Relaxed structures: BeGeAs2

In BeGeAs2, a fraction x of the As atoms was replaced by P. Every composition used one cell of 8 atoms with 4 of these sites, and the atoms and the lattice relaxed.

BeGeAs2 (Cm), relaxed in PBE (GPAW):
{"group": "Cm", "cell": {"a": 6.7, "b": 3.868, "c": 6.687, "beta": 109.53}, "sites": [["As", "2a", 0.3642, 0, 0.0929], ["As", "2a", 0.385, 0.5, 0.6548], ["Be", "2a", 0.0084, 0, 0.0249], ["Ge", "2a", 0.4925, 0, 0.4774]]}

BeGeP2 (Cm), relaxed in PBE (GPAW):
{"group": "Cm", "cell": {"a": 6.412, "b": 3.703, "c": 6.387, "beta": 109.54}, "sites": [["Be", "2a", 0.4926, 0.5, 0.9776], ["Ge", "2a", 0.0074, 0.5, 0.5222], ["P", "2a", 0.1155, 0, 0.3467], ["P", "2a", 0.1345, 0.5, 0.9035]]}
